PdIn3 (Pmmn)

PdIn3 was built from PdSn3 (Pmmn) by replacing Sn by In.

Method
Structure relaxed by r2SCAN in the program VASP. Relaxed separately: PBEsol (GPAW) and the machine-learned potential PET-OMat-S.

Computing times, on virtual CPUs of a shared Intel Xeon server
Method | k-points | One run
r2SCAN (VASP) | 10×6×4 | not given
r2SCAN (GPAW) | 10×6×4 | 8.3 min on 8 CPUs
PBEsol (GPAW) | 10×6×4 | 2.2 min on 8 CPUs
PET-OMat-S | n/a | under 1 s on 1 CPU
One run is the wall time to compute the 8-atom cell from scratch, at fixed geometry with those k-points, plus any analysis of its bands, orbitals and charges, which differs between methods.

A machine-learned potential finds that this structure, once disturbed, distorts and gains at least 22 meV per atom. In a related crystal, the density of states at E_F still moved on a denser k-mesh. The density of states is a broadened average over interpolated bands, and can be 20% or more from the value at the Fermi level itself. A review of the runs doubts the density of states from r2SCAN (VASP) and PBEsol (GPAW), as the k-mesh, or the interpolation on it, may be too coarse.

Structure
The crystal is orthorhombic (Pmmn). Its primitive cell in extended XYZ format, in Å:
8
Lattice="-3.2967 0 0 0 -6.0115 0 0 0 9.0032" pbc="T T T"
Pd 0 0 1.509
Pd -1.648 -3.006 7.495
In 0 -3.006 0.687
In -1.648 0 8.316
In 0 -4.542 5.855
In -1.648 -4.475 3.149
In 0 -1.47 5.855
In -1.648 -1.536 3.149

Properties
Property | Method and value
Formation energy (eV/atom) | r2SCAN gives −0.251, PBEsol gives −0.224, PET-OMat-S gives −0.220
Volume per atom (Å³) | r2SCAN gives 22.30, PBEsol gives 21.52, PET-OMat-S gives 23.28
Density of states at E_F (states/eV per atom) | r2SCAN gives 0.37, PBEsol gives 0.40

It has no band gap in r2SCAN, and the states at the Fermi level are mainly In p and Pd d.

Stability
At 0 K, PET-OMat-S finds it unstable against strain.